Relaxed structures: Y6Cu6InGe2

Hydrostatic pressure was applied to Y6Cu6InGe2. The atoms and the lattice relaxed at each pressure.

Y6Cu6InGe2 (C2/m), at 5 GPa, relaxed in r2SCAN (VASP):
{"group": "C2/m", "cell": {"a": 8.109, "b": 13.214, "c": 5.406, "beta": 99.02}, "sites": [["Cu", "4g", 0, 0.2027, 0], ["Cu", "8j", 0.1741, 0.3012, 0.3233], ["Ge", "4i", 0.1844, 0.5, 0.3111], ["In", "2a", 0, 0, 0], ["Y", "4h", 0, 0.129, 0.5], ["Y", "8j", 0.1581, 0.3765, 0.816]]}

Y6Cu6InGe2 (C2/m), at 5 GPa, relaxed in PBEsol (VASP):
{"group": "C2/m", "cell": {"a": 7.996, "b": 13.124, "c": 5.346, "beta": 98.51}, "sites": [["Cu", "4g", 0, 0.2022, 0], ["Cu", "8j", 0.1751, 0.3016, 0.3225], ["Ge", "4i", 0.1839, 0.5, 0.3129], ["In", "2a", 0, 0, 0], ["Y", "4h", 0, 0.1289, 0.5], ["Y", "8j", 0.1576, 0.3769, 0.8156]]}

Y6Cu6InGe2 (C2/m), at 10 GPa, relaxed in r2SCAN (VASP):
{"group": "C2/m", "cell": {"a": 7.958, "b": 13.051, "c": 5.32, "beta": 98.41}, "sites": [["Cu", "4g", 0, 0.2025, 0], ["Cu", "8j", 0.1758, 0.3014, 0.3209], ["Ge", "4i", 0.1844, 0.5, 0.3108], ["In", "2a", 0, 0, 0], ["Y", "4h", 0, 0.1284, 0.5], ["Y", "8j", 0.1573, 0.3778, 0.8139]]}

Y6Cu6InGe2 (C2/m), at 10 GPa, relaxed in PBEsol (VASP):
{"group": "C2/m", "cell": {"a": 7.836, "b": 12.979, "c": 5.259, "beta": 97.77}, "sites": [["Cu", "4g", 0, 0.2019, 0], ["Cu", "8j", 0.177, 0.3016, 0.3199], ["Ge", "4i", 0.1841, 0.5, 0.3124], ["In", "2a", 0, 0, 0], ["Y", "4h", 0, 0.1281, 0.5], ["Y", "8j", 0.1566, 0.3784, 0.8133]]}

Y6Cu6InGe2 (C2/m), at 15 GPa, relaxed in r2SCAN (VASP):
{"group": "C2/m", "cell": {"a": 7.823, "b": 12.916, "c": 5.247, "beta": 97.78}, "sites": [["Cu", "4g", 0, 0.2023, 0], ["Cu", "8j", 0.1777, 0.3014, 0.3184], ["Ge", "4i", 0.1846, 0.5, 0.3103], ["In", "2a", 0, 0, 0], ["Y", "4h", 0, 0.1279, 0.5], ["Y", "8j", 0.1564, 0.3789, 0.8117]]}

Y6Cu6InGe2 (C2/m), at 15 GPa, relaxed in PBEsol (VASP):
{"group": "C2/m", "cell": {"a": 7.694, "b": 12.866, "c": 5.184, "beta": 97.0}, "sites": [["Cu", "4g", 0, 0.2017, 0], ["Cu", "8j", 0.1792, 0.3014, 0.3166], ["Ge", "4i", 0.1847, 0.5, 0.3111], ["In", "2a", 0, 0, 0], ["Y", "4h", 0, 0.1274, 0.5], ["Y", "8j", 0.1554, 0.3798, 0.8105]]}
